Relaxed structures: Pd2NiAu

Films of Pd2NiAu with (11-20) faces were cut to different thicknesses. Each has the bulk's composition, and bare surfaces. The in-plane lattice was held at the bulk's, and all atoms relaxed.

The (11-20) surface of Pd2NiAu (R-3m), 4.1 Å film, spin-polarized, relaxed in r2SCAN:
12
Lattice="8.9582 -0.0017 0 -0.865 4.7458 0 0 0 15.7539" pbc="T T F"
Au 4.479 -0.001 6.425
Pd 1.819 1.203 6.558
Pd 6.274 3.541 6.558
Ni -0.433 2.373 6.758
Ni 0 0 7.877
Pd 6.6 1.137 7.877
Au 4.047 2.372 7.877
Pd 1.494 3.607 7.877
Ni -0.433 2.373 8.996
Pd 1.819 1.203 9.195
Pd 6.274 3.541 9.195
Au 4.479 -0.001 9.329

The (11-20) surface of Pd2NiAu (R-3m), 4.1 Å film, spin-polarized, relaxed in PBEsol:
12
Lattice="8.8668 0 0 -0.8553 4.6925 0 0 0 15.7539" pbc="T T F"
Au 4.433 0 6.438
Pd 1.826 1.172 6.571
Pd 6.185 3.521 6.571
Ni -0.428 2.346 6.773
Ni 0 0 7.877
Pd 6.513 1.145 7.877
Au 4.006 2.346 7.877
Pd 1.499 3.548 7.877
Ni -0.428 2.346 8.981
Pd 1.826 1.172 9.183
Pd 6.185 3.521 9.183
Au 4.433 0 9.316

The (11-20) surface of Pd2NiAu (R-3m), 5.5 Å film, spin-polarized, relaxed in r2SCAN:
16
Lattice="8.9582 -0.0017 0 -0.865 4.7458 0 0 0 17.1308" pbc="T T F"
Au 4.479 -0.001 6.449
Pd 1.796 1.231 6.542
Pd 6.297 3.513 6.542
Ni -0.433 2.373 6.878
Au 4.047 2.372 7.711
Pd 6.618 1.101 7.847
Pd 1.475 3.643 7.847
Ni 0 0 7.917
Ni -0.433 2.373 9.214
Pd 1.908 1.27 9.284
Pd 6.186 3.474 9.284
Au 4.479 -0.001 9.42
Ni 0 0 10.253
Pd 6.73 1.14 10.588
Pd 1.363 3.604 10.588
Au 4.047 2.372 10.682

The (11-20) surface of Pd2NiAu (R-3m), 5.5 Å film, spin-polarized, relaxed in PBEsol:
16
Lattice="8.8668 0 0 -0.8553 4.6925 0 0 0 17.1308" pbc="T T F"
Au 4.433 0 6.452
Pd 1.803 1.193 6.553
Pd 6.208 3.5 6.553
Ni -0.428 2.346 6.922
Au 4.006 2.346 7.735
Ni 0 0 7.879
Pd 6.533 1.11 7.859
Pd 1.479 3.583 7.859
Pd 1.906 1.237 9.272
Ni -0.428 2.346 9.251
Pd 6.105 3.456 9.272
Au 4.433 0 9.396
Ni 0 0 10.209
Pd 6.636 1.154 10.578
Pd 1.375 3.539 10.578
Au 4.006 2.346 10.678

The (11-20) surface of Pd2NiAu (R-3m), 6.9 Å film, spin-polarized, relaxed in r2SCAN:
20
Lattice="8.9582 -0.0017 0 -0.865 4.7458 0 0 0 18.5077" pbc="T T F"
Au 4.479 -0.001 6.382
Pd 1.792 1.189 6.576
Pd 6.302 3.555 6.576
Ni -0.433 2.373 6.865
Au 4.047 2.372 7.727
Pd 6.62 1.143 7.831
Pd 1.473 3.602 7.831
Ni 0 0 7.956
Au 4.479 -0.001 9.254
Pd 1.87 1.221 9.254
Ni -0.433 2.373 9.254
Pd 6.223 3.524 9.254
Ni 0 0 10.551
Pd 6.62 1.143 10.677
Pd 1.473 3.602 10.677
Au 4.047 2.372 10.781
Ni -0.433 2.373 11.643
Pd 1.792 1.189 11.932
Pd 6.302 3.555 11.932
Au 4.479 -0.001 12.126

The (11-20) surface of Pd2NiAu (R-3m), 6.9 Å film, spin-polarized, relaxed in PBEsol:
20
Lattice="8.8668 0 0 -0.8553 4.6925 0 0 0 18.5077" pbc="T T F"
Au 4.433 0 6.4
Pd 1.793 1.169 6.597
Pd 6.218 3.524 6.597
Ni -0.428 2.346 6.931
Au 4.006 2.346 7.729
Pd 6.534 1.131 7.848
Pd 1.478 3.562 7.848
Ni 0 0 7.968
Au 4.433 0 9.254
Pd 1.877 1.21 9.254
Ni -0.428 2.346 9.254
Pd 6.135 3.483 9.254
Ni 0 0 10.54
Pd 6.534 1.131 10.66
Pd 1.478 3.562 10.66
Au 4.006 2.346 10.778
Ni -0.428 2.346 11.577
Pd 1.793 1.169 11.911
Pd 6.218 3.524 11.911
Au 4.433 0 12.108

The (11-20) surface of Pd2NiAu (R-3m), 8.3 Å film, spin-polarized, relaxed in r2SCAN:
24
Lattice="8.9582 -0.0017 0 -0.865 4.7458 0 0 0 19.8847" pbc="T T F"
Au 4.479 -0.001 6.384
Pd 1.778 1.188 6.564
Pd 6.315 3.556 6.564
Ni -0.433 2.373 6.882
Au 4.047 2.372 7.694
Pd 6.617 1.139 7.842
Pd 1.477 3.605 7.842
Ni 0 0 7.968
Ni -0.433 2.373 9.228
Au 4.479 -0.001 9.26
Pd 1.841 1.209 9.251
Pd 6.252 3.535 9.251
Pd 6.685 1.163 10.633
Au 4.047 2.372 10.625
Pd 1.409 3.582 10.633
Ni 0 0 10.657
Ni -0.433 2.373 11.917
Pd 1.909 1.232 12.042
Pd 6.184 3.512 12.042
Au 4.479 -0.001 12.19
Ni 0 0 13.002
Pd 6.747 1.183 13.321
Pd 1.346 3.561 13.321
Au 4.047 2.372 13.5

The (11-20) surface of Pd2NiAu (R-3m), 8.3 Å film, spin-polarized, relaxed in PBEsol:
24
Lattice="8.8668 0 0 -0.8553 4.6925 0 0 0 19.8847" pbc="T T F"
Au 4.433 0 6.398
Pd 1.775 1.162 6.591
Pd 6.236 3.531 6.591
Ni -0.428 2.346 6.976
Au 4.006 2.346 7.698
Pd 6.53 1.132 7.864
Pd 1.481 3.561 7.864
Ni 0 0 8.013
Au 4.433 0 9.255
Pd 1.862 1.207 9.256
Ni -0.428 2.346 9.315
Pd 6.15 3.485 9.256
Ni 0 0 10.57
Pd 6.577 1.139 10.629
Au 4.006 2.346 10.63
Pd 1.434 3.553 10.629
Ni -0.428 2.346 11.871
Pd 1.909 1.215 12.021
Pd 6.102 3.478 12.021
Au 4.433 0 12.186
Ni 0 0 12.909
Pd 6.664 1.185 13.293
Pd 1.347 3.508 13.293
Au 4.006 2.346 13.487
